Trigonal Ta4V6GeSi from first principles

The starting structure is that of Ta2V3Ge (P6_3/mmc), with half of the Ge replaced by Si in one ordered arrangement.

r2SCAN: meta-GGA DFT (VASP), gave the structure
PBEsol: plane-wave DFT (VASP), relaxed for itself
PET-OMAD-S: machine-learned potential, relaxed for itself

Computing times, on virtual CPUs of a shared Intel Xeon server
Method | k-points | One run
r2SCAN (VASP) | 8×8×4 | not given
r2SCAN (GPAW) | 8×8×4 | 20 min on 8 CPUs
PBEsol (VASP) | 8×8×4 | not given
SCAN (VASP) | 8×8×4 | not given
PET-OMAD-S | n/a | under 1 s on 1 CPU
One run is the wall time to compute the 12-atom cell from scratch, at fixed geometry with those k-points, plus any analysis of its bands, orbitals and charges, which differs between methods.

The density of states is a broadened average over interpolated bands, and can be 20% or more from the value at the Fermi level itself.

The crystal is trigonal (P-3m1). Its primitive cell in fractional coordinates:
a, b, c = 4.946, 4.946, 8.368 Å; α, β, γ = 90°, 90°, 120°
Si 0 0 0
V 0.1718 0.3436 0.7523
V 0.6564 0.8282 0.7523
V 0.1718 0.8282 0.7523
V 0.8282 0.6564 0.2477
V 0.3436 0.1718 0.2477
V 0.8282 0.1718 0.2477
Ge 0 0 0.5
Ta 0.6667 0.3333 0.9388
Ta 0.3333 0.6667 0.0612
Ta 0.3333 0.6667 0.4378
Ta 0.6667 0.3333 0.5622

Property | r2SCAN | PBEsol | PET-OMAD-S
Formation energy (eV/atom) | −0.326 | −0.326 | −0.334
Volume per atom (Å³) | 14.78 | 14.44 | 14.42
Bulk modulus (GPa) | n/a | n/a | 189
Density of states within 0.4 eV of E_F (states/eV per atom) | 1.03 | 1.02 | n/a

It has no band gap in r2SCAN, and the states at the Fermi level are mainly V d and Ta d.

At 0 K, PET-OMAD-S finds no imaginary vibration in a supercell of 48 atoms.